Relaxed structures: FeCo2Ni

In FeCo2Ni, every Fe atom was replaced by Cu or Ir. Each began in the structure of FeCo2Ni, and the atoms and the lattice relaxed within its symmetry.

IrCo2Ni (R-3m), held on the lattice of FeCo2Ni, spin-polarized, relaxed in PBE (VASP):
{"group": "R-3m", "cell": {"a": 2.5, "c": 24.61}, "sites": [["Co", "6c", 0, 0, 0.2535], ["Ir", "3b", 0, 0, 0.5], ["Ni", "3a", 0, 0, 0]]}
